Relaxed structures: Ti3WAl2C2

One point defect at a time was put into Ti3WAl2C2: C vacancy (next to 6 Ti); Al-on-C antisite (next to 6 Ti); W-on-Al antisite (next to 6 Al and 6 Ti). The perfect cell has 32 atoms. Its lattice was held, and the atoms relaxed.

Ti3WAl2C2 (P3m1), relaxed in r2SCAN:
{"group": "P3m1", "cell": {"a": 3.028, "c": 13.651}, "sites": [["Al", "1a", 0, 0, 0.7494], ["Al", "1c", "2/3", "1/3", 0.2517], ["C", "1b", "1/3", "2/3", 0.0006], ["C", "1b", "1/3", "2/3", 0.5004], ["Ti", "1a", 0, 0, 0.086], ["Ti", "1c", "2/3", "1/3", 0.5839], ["Ti", "1c", "2/3", "1/3", 0.9166], ["W", "1a", 0, 0, 0.4114]]}

Ti3WAl2C2 (P3m1), relaxed in r2SCAN+SOC:
{"group": "P3m1", "cell": {"a": 3.028, "c": 13.652}, "sites": [["Al", "1a", 0, 0, 0.2506], ["Al", "1c", "2/3", "1/3", 0.7485], ["C", "1b", "1/3", "2/3", 0.4996], ["C", "1b", "1/3", "2/3", 0.9994], ["Ti", "1a", 0, 0, 0.914], ["Ti", "1c", "2/3", "1/3", 0.0834], ["Ti", "1c", "2/3", "1/3", 0.4159], ["W", "1a", 0, 0, 0.5887]]}

A neutral C vacancy (next to 6 Ti) in Ti3WAl2C2 (P3m1), 32-atom cell, relaxed in r2SCAN:
{"group": "P3m1", "cell": {"a": 6.057, "c": 13.651}, "sites": [["Al", "1b", "1/3", "2/3", 0.2513], ["Al", "1c", "2/3", "1/3", 0.7471], ["Al", "3d", 0.1674, 0.3347, 0.7486], ["Al", "3d", 0.3333, 0.1666, 0.2504], ["C", "1a", 0, 0, 0.4996], ["C", "3d", 0.0002, 0.5001, 0.4995], ["C", "3d", 0.5002, 0.0005, 0.9994], ["Ti", "1b", "1/3", "2/3", 0.9145], ["Ti", "1c", "2/3", "1/3", 0.0834], ["Ti", "1c", "2/3", "1/3", 0.4168], ["Ti", "3d", 0.1665, 0.333, 0.4159], ["Ti", "3d", 0.172, 0.344, 0.086], ["Ti", "3d", 0.3441, 0.172, 0.9116], ["W", "1b", "1/3", "2/3", 0.588], ["W", "3d", 0.3329, 0.1665, 0.5886]]}

A neutral C vacancy (next to 6 Ti) in Ti3WAl2C2 (P3m1), 32-atom cell, relaxed in PBEsol:
{"group": "P3m1", "cell": {"a": 6.03, "c": 13.573}, "sites": [["Al", "1b", "1/3", "2/3", 0.251], ["Al", "1c", "2/3", "1/3", 0.7479], ["Al", "3d", 0.1671, 0.3342, 0.7491], ["Al", "3d", 0.333, 0.1665, 0.2503], ["C", "1a", 0, 0, 0.4992], ["C", "3d", 0.0002, 0.5001, 0.4992], ["C", "3d", 0.5002, 0.0004, 0.9994], ["Ti", "1b", "1/3", "2/3", 0.9147], ["Ti", "1c", "2/3", "1/3", 0.0835], ["Ti", "1c", "2/3", "1/3", 0.4168], ["Ti", "3d", 0.1665, 0.333, 0.416], ["Ti", "3d", 0.1717, 0.3435, 0.0855], ["Ti", "3d", 0.3435, 0.1717, 0.9123], ["W", "1b", "1/3", "2/3", 0.5875], ["W", "3d", 0.333, 0.1665, 0.588]]}

A neutral C vacancy (next to 6 Ti) in Ti3WAl2C2 (P3m1), 32-atom cell, relaxed in r2SCAN+SOC:
{"group": "P3m1", "cell": {"a": 6.055, "c": 13.652}, "sites": [["Al", "1b", "1/3", "2/3", 0.2513], ["Al", "1c", "2/3", "1/3", 0.7473], ["Al", "3d", 0.1674, 0.3347, 0.7487], ["Al", "3d", 0.3333, 0.1667, 0.2504], ["C", "1a", 0, 0, 0.4995], ["C", "3d", 0.0002, 0.5001, 0.4995], ["C", "3d", 0.5002, 0.0005, 0.9994], ["Ti", "1b", "1/3", "2/3", 0.9145], ["Ti", "1c", "2/3", "1/3", 0.0834], ["Ti", "1c", "2/3", "1/3", 0.4166], ["Ti", "3d", 0.1665, 0.333, 0.4157], ["Ti", "3d", 0.172, 0.344, 0.086], ["Ti", "3d", 0.3441, 0.172, 0.9116], ["W", "1b", "1/3", "2/3", 0.5881], ["W", "3d", 0.333, 0.1665, 0.5887]]}

A neutral Al-on-C antisite (next to 6 Ti) in Ti3WAl2C2 (P3m1), 32-atom cell, relaxed in r2SCAN:
{"group": "P3m1", "cell": {"a": 6.057, "c": 13.651}, "sites": [["Al", "1a", 0, 0, 0.001], ["Al", "1b", "1/3", "2/3", 0.2609], ["Al", "1c", "2/3", "1/3", 0.74], ["Al", "3d", 0.1709, 0.3417, 0.7467], ["Al", "3d", 0.3405, 0.1702, 0.2522], ["C", "1a", 0, 0, 0.4995], ["C", "3d", 0, 0.5, 0.4995], ["C", "3d", 0.5002, 0.0004, 0.9988], ["Ti", "1b", "1/3", "2/3", 0.9154], ["Ti", "1c", "2/3", "1/3", 0.0812], ["Ti", "1c", "2/3", "1/3", 0.4179], ["Ti", "3d", 0.1659, 0.3318, 0.4159], ["Ti", "3d", 0.1857, 0.3713, 0.0951], ["Ti", "3d", 0.3669, 0.1835, 0.9027], ["W", "1b", "1/3", "2/3", 0.5866], ["W", "3d", 0.3316, 0.1658, 0.5882]]}

A neutral Al-on-C antisite (next to 6 Ti) in Ti3WAl2C2 (P3m1), 32-atom cell, relaxed in PBEsol:
{"group": "P3m1", "cell": {"a": 6.03, "c": 13.573}, "sites": [["Al", "1a", 0, 0, 0.0013], ["Al", "1b", "1/3", "2/3", 0.2614], ["Al", "1c", "2/3", "1/3", 0.7399], ["Al", "3d", 0.1702, 0.3405, 0.7473], ["Al", "3d", 0.3393, 0.1697, 0.2521], ["C", "1a", 0, 0, 0.499], ["C", "3d", 0, 0.5, 0.4991], ["C", "3d", 0.5002, 0.0005, 0.9989], ["Ti", "1b", "1/3", "2/3", 0.9153], ["Ti", "1c", "2/3", "1/3", 0.0817], ["Ti", "1c", "2/3", "1/3", 0.4177], ["Ti", "3d", 0.1659, 0.3318, 0.416], ["Ti", "3d", 0.1865, 0.3731, 0.0955], ["Ti", "3d", 0.3685, 0.1842, 0.9028], ["W", "1b", "1/3", "2/3", 0.5862], ["W", "3d", 0.3316, 0.1658, 0.5875]]}

A neutral Al-on-C antisite (next to 6 Ti) in Ti3WAl2C2 (P3m1), 32-atom cell, relaxed in r2SCAN+SOC:
{"group": "P3m1", "cell": {"a": 6.055, "c": 13.652}, "sites": [["Al", "1a", 0, 0, 0.001], ["Al", "1b", "1/3", "2/3", 0.2609], ["Al", "1c", "2/3", "1/3", 0.74], ["Al", "3d", 0.1709, 0.3417, 0.7468], ["Al", "3d", 0.3407, 0.1703, 0.2522], ["C", "1a", 0, 0, 0.4994], ["C", "3d", 0, 0.5, 0.4994], ["C", "3d", 0.5002, 0.0004, 0.9988], ["Ti", "1b", "1/3", "2/3", 0.9154], ["Ti", "1c", "2/3", "1/3", 0.0813], ["Ti", "1c", "2/3", "1/3", 0.4177], ["Ti", "3d", 0.1659, 0.3318, 0.4157], ["Ti", "3d", 0.1857, 0.3713, 0.0952], ["Ti", "3d", 0.367, 0.1835, 0.9027], ["W", "1b", "1/3", "2/3", 0.5867], ["W", "3d", 0.3316, 0.1658, 0.5883]]}

A neutral W-on-Al antisite (next to 6 Al and 6 Ti) in Ti3WAl2C2 (P3m1), 32-atom cell, relaxed in r2SCAN:
{"group": "P3m1", "cell": {"a": 6.057, "c": 13.651}, "sites": [["Al", "1b", "1/3", "2/3", 0.7484], ["Al", "3d", 0.3332, 0.1666, 0.7485], ["Al", "3d", 0.5028, 0.0056, 0.251], ["C", "1c", "2/3", "1/3", 0.5007], ["C", "1c", "2/3", "1/3", 0.998], ["C", "3d", 0.1669, 0.3339, 0.9983], ["C", "3d", 0.167, 0.334, 0.5001], ["Ti", "1a", 0, 0, 0.9125], ["Ti", "1b", "1/3", "2/3", 0.0854], ["Ti", "1b", "1/3", "2/3", 0.4148], ["Ti", "3d", 0, 0.5, 0.9137], ["Ti", "3d", 0.3294, 0.1647, 0.0843], ["Ti", "3d", 0.3311, 0.1655, 0.415], ["W", "1a", 0, 0, 0.2503], ["W", "1a", 0, 0, 0.5891], ["W", "3d", 0.0009, 0.5004, 0.5893]]}

A neutral W-on-Al antisite (next to 6 Al and 6 Ti) in Ti3WAl2C2 (P3m1), 32-atom cell, relaxed in PBEsol:
{"group": "P3m1", "cell": {"a": 6.03, "c": 13.573}, "sites": [["Al", "1b", "1/3", "2/3", 0.7488], ["Al", "3d", 0.3332, 0.1666, 0.7489], ["Al", "3d", 0.5012, 0.0024, 0.251], ["C", "1c", "2/3", "1/3", 0.4999], ["C", "1c", "2/3", "1/3", 0.9988], ["C", "3d", 0.1668, 0.3336, 0.9987], ["C", "3d", 0.1668, 0.3337, 0.4995], ["Ti", "1a", 0, 0, 0.9131], ["Ti", "1b", "1/3", "2/3", 0.0852], ["Ti", "1b", "1/3", "2/3", 0.4152], ["Ti", "3d", 0.3294, 0.1647, 0.0849], ["Ti", "3d", 0.331, 0.1655, 0.4146], ["Ti", "3d", 0.5, 0.0001, 0.9143], ["W", "1a", 0, 0, 0.25], ["W", "1a", 0, 0, 0.5882], ["W", "3d", 0.0007, 0.5004, 0.5884]]}

A neutral W-on-Al antisite (next to 6 Al and 6 Ti) in Ti3WAl2C2 (P3m1), 32-atom cell, relaxed in r2SCAN+SOC:
{"group": "P3m1", "cell": {"a": 6.055, "c": 13.652}, "sites": [["Al", "1b", "1/3", "2/3", 0.7485], ["Al", "3d", 0.3332, 0.1666, 0.7486], ["Al", "3d", 0.5028, 0.0056, 0.2509], ["C", "1c", "2/3", "1/3", 0.5007], ["C", "1c", "2/3", "1/3", 0.998], ["C", "3d", 0.1669, 0.3339, 0.9983], ["C", "3d", 0.167, 0.334, 0.5001], ["Ti", "1a", 0, 0, 0.9126], ["Ti", "1b", "1/3", "2/3", 0.0853], ["Ti", "1b", "1/3", "2/3", 0.4148], ["Ti", "3d", 0, 0.5, 0.9137], ["Ti", "3d", 0.3297, 0.1648, 0.0843], ["Ti", "3d", 0.3311, 0.1655, 0.4149], ["W", "1a", 0, 0, 0.2507], ["W", "1a", 0, 0, 0.5891], ["W", "3d", 0.0008, 0.5004, 0.5893]]}
